Relaxed structures: RhIn

In RhIn, one In atom in 16 was replaced by Si or Ru. All runs used one cell of 32 atoms, in which the atoms and the lattice relaxed.

RhIn (Pm-3m), relaxed in PBEsol:
{"group": "Pm-3m", "cell": {"a": 3.189}, "sites": [["In", "1b", 0.5, 0.5, 0.5], ["Rh", "1a", 0, 0, 0]]}

Si substituting for In in RhIn (Pm-3m), 1 in 16, relaxed in PBEsol:
{"group": "Fm-3m", "cell": {"a": 12.707}, "sites": [["In", "4b", 0, 0, 0.5], ["In", "8c", 0.25, 0.25, 0.25], ["In", "24d", 0, 0.25, 0.25], ["In", "24e", 0, 0, 0.2532], ["Rh", "32f", 0.1175, 0.1175, 0.1175], ["Rh", "32f", 0.1266, 0.1266, 0.3734], ["Si", "4a", 0, 0, 0]]}

Si substituting for In in RhIn (Pm-3m), 1 in 16, relaxed in r2SCAN:
{"group": "Fm-3m", "cell": {"a": 12.765}, "sites": [["In", "4b", 0, 0, 0.5], ["In", "8c", 0.25, 0.25, 0.25], ["In", "24d", 0, 0.25, 0.25], ["In", "24e", 0, 0, 0.2531], ["Rh", "32f", 0.1175, 0.1175, 0.1175], ["Rh", "32f", 0.1266, 0.1266, 0.3734], ["Si", "4a", 0, 0, 0]]}

Ru substituting for In in RhIn (Pm-3m), 1 in 16, spin-polarized, relaxed in PBEsol:
{"group": "Fm-3m", "cell": {"a": 12.724}, "sites": [["In", "4b", 0, 0, 0.5], ["In", "8c", 0.25, 0.25, 0.25], ["In", "24d", 0, 0.25, 0.25], ["In", "24e", 0, 0, 0.2457], ["Rh", "32f", 0.1246, 0.1246, 0.3754], ["Rh", "32f", 0.1247, 0.1247, 0.1247], ["Ru", "4a", 0, 0, 0]]}

Ru substituting for In in RhIn (Pm-3m), 1 in 16, spin-polarized, relaxed in r2SCAN (doubtful):
{"group": "Fm-3m", "cell": {"a": 12.792}, "sites": [["In", "4b", 0, 0, 0.5], ["In", "8c", 0.25, 0.25, 0.25], ["In", "24d", 0, 0.25, 0.25], ["In", "24e", 0, 0, 0.2468], ["Rh", "32f", 0.1247, 0.1247, 0.1247], ["Rh", "32f", 0.1247, 0.1247, 0.3753], ["Ru", "4a", 0, 0, 0]]}
